Cs3CrF6 (Fm-3m)

The starting structure is that of Rb3RuF6 (I4/mmm), with Ru replaced by Cr, and Rb replaced by Cs.

Method
VASP relaxed the atoms and the lattice in PBE+U, with PBE PAW potentials (F, Cr_pv, Cs_sv), a 520 eV cutoff, Gaussian smearing of 0.05 eV, U = 3.7 eV on Cr d and 5×5×5 k-points along the computed cell's own vectors. r2SCAN was run once at that geometry, with no U, from the same starting spins. Its potential for Cr has the 3p shell in the core. The spins are collinear and spin–orbit coupling is left out, so no moment has an orbital part. An atom's moment is the part within a sphere round it, so the atoms' moments needn't add up to the cell's. In a test, such moments on V to Ni lay typically 0.2 to 0.4 μB from measured ordered moments. In a test, a search of spin orders like the one below ended with antiparallel spins for three in four known antiferromagnets, and with parallel ones for seven in eight ferromagnets.

Computing times, on virtual CPUs of a shared server
Method | k-points | Work | Runs | Total CPU time
PBE+U (VASP) | 5×5×5 | 1 cell of 10 atoms, relaxed | 5 | 2.4 h
r2SCAN (VASP) | 5×5×5 | 1 cell of 10 atoms, fixed geometry | 1 | 16 min
A total includes any relaxation, mostly from another method's geometry, and further runs for band edges, spin states, other properties or references, whose cells and meshes can differ.

A machine-learned potential finds that the relaxed structure, once disturbed, distorts and gains about 7 meV per atom or more. The PBE+U formation energy is against the pure elements, each relaxed by the same method but with no U on Cr. It includes the fitted corrections of Wang et al. (2021) that the Materials Project uses: −0.462 eV for each F and −1.999 eV for each Cr. In a test on known compounds, such values lay typically 0.05 eV per atom from measured enthalpies, and over 0.18 in one case of ten. It doesn't show whether the crystal is stable against other compounds.

Results
Net spin moment of the 10-atom cell: PBE+U gives 3.00 μB, r2SCAN gives 3.00 μB
Formation energy: PBE+U gives −3.093 eV/atom
Volume: PBE+U gives 22.05 Å³ per atom

In PBE+U the state given has parallel spins, and a gap at the computed k-points. Its spins started with sizes of 4 μB on Cr. The crystal was first relaxed from a start with parallel spins, and two other patterns of signs were then tried at that geometry. The first state is the one given. The nearest other had antiparallel spins that cancel, and lay within 1 meV per atom of Cr of it, above or below. So small a difference leaves the true order open. The relaxation kept the symmetry of the atoms and their starting spins. Any distortions of under 0.02 Å were then averaged out. The crystal started in the space group I4/mmm and ended in Fm-3m.

Structure
The crystal is cubic (Fm-3m). Its 10-atom cell in fractional coordinates:
a, b, c = 6.781, 6.781, 6.781 Å; α, β, γ = 120°, 120°, 90°
F 0.7957 0.2043 0
F 0.2043 0.2043 0
F 0.2043 0.7957 0
F 0.2043 0.2043 0.4087
F 0.7957 0.7957 0.5913
F 0.7957 0.7957 0
Cr 0 0 0
Cs 0.75 0.25 0.5
Cs 0.25 0.75 0.5
Cs 0.5 0.5 0

Spin moments in μB, in the same order of atoms:
PBE+U: 0.00 0.00 0.00 0.00 0.00 0.00 2.92 0.00 0.00 0.00
r2SCAN: 0.01 0.01 0.01 0.01 0.01 0.01 2.87 0.00 0.00 0.00